Relaxed structures: In3Al2AsSb4

One point defect at a time was put into In3Al2AsSb4: In vacancy (next to 4 Sb); Sb vacancy (next to 2 Al and 2 In); In-on-Sb antisite (next to 1 Al and 3 In). The perfect cell has 30 atoms. Its lattice was held, and the atoms relaxed.

A neutral In vacancy (next to 4 Sb) in In3Al2AsSb4 (C2), 30-atom cell, relaxed in r2SCAN:
29
Lattice="-7.0058 0 -7.0617 7.0126 0 -7.0685 -7.0092 -9.4553 0.0034" pbc="T T T"
Sb -4.878 -6.079 -13.276
In -2.693 -4.406 -12.575
Sb -7.722 -9.161 -11.899
Al -5.572 -7.641 -11.188
As -3.5 -8.957 -10.596
As -3.5 -2.711 -10.596
Al -1.528 -1.326 -9.905
Sb 0.629 -2.843 -9.345
Sb -6.531 -6.163 -9.128
In -4.306 -4.406 -8.617
In -11.055 -7.511 -8.541
In 2.718 -1.06 -8.539
Sb -2.121 -6.079 -7.916
Sb -8.702 -9.016 -7.843
In 0.003 -4.413 -7.065
In -7.006 -1.294 -7.062
Sb -5.31 -9.016 -6.28
Sb -4.82 -2.891 -6.264
In -2.957 -7.511 -5.582
In -2.712 -1.06 -5.591
Sb -7.481 -6.163 -4.995
Sb -0.622 -2.843 -4.785
Al -5.498 -4.523 -4.203
Al 1.535 -1.326 -4.225
As -3.503 -5.838 -3.531
Al -8.44 -7.641 -2.935
Al -1.508 -4.523 -2.858
Sb -6.289 -9.161 -2.224
Sb -2.186 -2.891 -0.797

A neutral In vacancy (next to 4 Sb) in In3Al2AsSb4 (C2), 30-atom cell, relaxed in PBEsol:
29
Lattice="-6.9785 0 -7.0248 6.9879 0 -7.0342 -6.9832 -9.4132 0.0047" pbc="T T T"
Sb -4.856 -6.045 -13.19
In -2.664 -4.387 -12.496
Sb -7.708 -9.112 -11.837
Al -5.563 -7.597 -11.1
As -3.485 -8.921 -10.542
As -3.485 -2.691 -10.542
Al -1.524 -1.297 -9.824
Sb 0.627 -2.833 -9.312
Sb -6.516 -6.194 -8.975
In -4.306 -4.387 -8.587
In -10.99 -7.48 -8.476
In 2.705 -1.057 -8.494
Sb -2.113 -6.045 -7.893
Sb -8.592 -8.928 -7.75
In 0.005 -4.384 -7.029
In -6.979 -1.29 -7.025
Sb -5.365 -8.928 -6.299
Sb -4.796 -2.88 -6.235
In -2.967 -7.48 -5.574
In -2.696 -1.057 -5.565
Sb -7.441 -6.194 -5.075
Sb -0.617 -2.833 -4.747
Al -5.501 -4.53 -4.2
Al 1.533 -1.297 -4.235
As -3.489 -5.823 -3.512
Al -8.395 -7.597 -2.949
Al -1.478 -4.53 -2.824
Sb -6.249 -9.112 -2.213
Sb -2.183 -2.88 -0.79

A neutral Sb vacancy (next to 2 Al and 2 In) in In3Al2AsSb4 (C2), 30-atom cell, relaxed in r2SCAN:
29
Lattice="-7.0058 0 -7.0617 7.0126 0 -7.0685 -7.0092 -9.4553 0.0034" pbc="T T T"
Sb -4.811 -6.156 -13.384
In -2.795 -4.266 -12.645
Sb -7.544 -9.256 -12.131
Al -5.556 -7.646 -11.274
As -3.547 -9.01 -10.563
As -3.448 -2.7 -10.535
Al -1.871 -7.33 -10.004
Al -1.413 -1.325 -10.027
Sb -6.354 -6.005 -9.292
Sb 0.682 -2.835 -9.288
In -4.174 -4.323 -8.521
In 2.829 -1.175 -8.459
Sb -9.179 -9.213 -7.959
In -6.654 -1.004 -7.768
Sb -2.076 -6.06 -7.731
In -7.045 -7.609 -7.06
In 0.112 -4.386 -6.988
Sb -4.946 -2.842 -6.25
Sb -4.966 -9.251 -6.03
In -2.763 -1.182 -5.569
In -2.784 -7.546 -5.415
Sb -7.617 -5.97 -4.805
Sb -0.637 -2.848 -4.686
Al -5.45 -4.476 -4.157
Al 1.498 -1.398 -3.891
As -3.548 -5.904 -3.458
Al -1.562 -4.548 -2.806
In -4.602 -7.792 -1.676
Sb -1.963 -2.813 -0.808

A neutral Sb vacancy (next to 2 Al and 2 In) in In3Al2AsSb4 (C2), 30-atom cell, relaxed in PBEsol:
29
Lattice="-6.9785 0 -7.0248 6.9879 0 -7.0342 -6.9832 -9.4132 0.0047" pbc="T T T"
Sb -4.778 -6.155 -13.349
In -2.794 -4.249 -12.578
Sb -7.504 -9.23 -12.102
Al -5.524 -7.619 -11.226
As -3.524 -8.983 -10.502
As -3.45 -2.679 -10.486
Al -1.403 -1.326 -9.989
Al -1.822 -7.32 -9.931
Sb -6.321 -5.975 -9.253
Sb 0.683 -2.827 -9.234
In -4.15 -4.298 -8.48
In 2.817 -1.17 -8.405
Sb -9.156 -9.167 -7.93
In -6.631 -0.99 -7.762
Sb -2.059 -6.019 -7.674
In -7.019 -7.571 -7.03
In 0.129 -4.361 -6.93
Sb -4.94 -2.811 -6.227
Sb -4.964 -9.218 -5.978
In -2.746 -1.18 -5.541
In -2.776 -7.526 -5.395
Sb -7.592 -5.939 -4.786
Sb -0.619 -2.819 -4.646
Al -5.431 -4.455 -4.142
Al 1.469 -1.321 -3.769
As -3.54 -5.895 -3.441
Al -1.559 -4.53 -2.791
In -4.613 -7.79 -1.713
Sb -1.948 -2.795 -0.796

A neutral In-on-Sb antisite (next to 1 Al and 3 In) in In3Al2AsSb4 (C2), 30-atom cell, relaxed in r2SCAN:
30
Lattice="-7.0058 0 -7.0617 7.0126 0 -7.0685 -7.0092 -9.4553 0.0034" pbc="T T T"
Sb -4.87 -6.066 -13.345
In -2.744 -4.366 -12.613
Sb -7.682 -9.09 -11.842
Al -5.517 -7.605 -11.273
As -3.512 -8.936 -10.621
As -3.449 -2.788 -10.56
Al -1.514 -1.368 -9.977
Sb -6.358 -5.868 -9.396
Sb 0.593 -2.883 -9.361
In 2.59 -1.037 -8.647
In -4.117 -4.361 -8.539
Sb -9.078 -9.234 -7.897
Sb -2.058 -6.138 -7.861
In -6.857 -7.593 -7.275
In -0.003 -4.403 -7.052
In -7.025 -1.216 -7.014
Sb -4.9 -2.912 -6.242
In -4.862 -9.321 -6.074
In -2.927 -7.432 -5.479
In -2.817 -1.139 -5.534
Sb -7.555 -6.107 -4.891
Sb -0.677 -2.84 -4.79
Al -5.498 -4.523 -4.19
Al 1.545 -1.5 -4.124
As -3.486 -5.768 -3.476
Al -8.468 -7.686 -2.902
Al -1.563 -4.39 -2.819
Sb -6.331 -9.201 -2.26
In -4.187 -7.477 -1.553
Sb -2.226 -2.766 -0.758

A neutral In-on-Sb antisite (next to 1 Al and 3 In) in In3Al2AsSb4 (C2), 30-atom cell, relaxed in PBEsol:
30
Lattice="-6.9785 0 -7.0248 6.9879 0 -7.0342 -6.9832 -9.4132 0.0047" pbc="T T T"
Sb -4.851 -6.036 -13.284
In -2.73 -4.349 -12.552
Sb -7.653 -9.047 -11.779
Al -5.495 -7.566 -11.213
As -3.493 -8.894 -10.568
As -3.436 -2.789 -10.506
Al -1.509 -1.363 -9.924
Sb -6.334 -5.839 -9.34
Sb 0.602 -2.861 -9.306
In 2.59 -1.013 -8.597
In -4.099 -4.347 -8.489
Sb -9.042 -9.182 -7.856
Sb -2.041 -6.11 -7.82
In -6.806 -7.578 -7.232
In 0.001 -4.375 -7.014
In -7.002 -1.211 -6.976
Sb -4.882 -2.893 -6.21
In -4.849 -9.283 -6.034
In -2.905 -7.409 -5.465
In -2.81 -1.126 -5.512
Sb -7.529 -6.078 -4.881
Sb -0.688 -2.827 -4.766
Al -5.481 -4.505 -4.17
Al 1.532 -1.504 -4.101
As -3.474 -5.759 -3.466
Al -8.427 -7.646 -2.893
Al -1.562 -4.373 -2.797
Sb -6.307 -9.163 -2.247
In -4.174 -7.448 -1.548
Sb -2.229 -2.746 -0.751
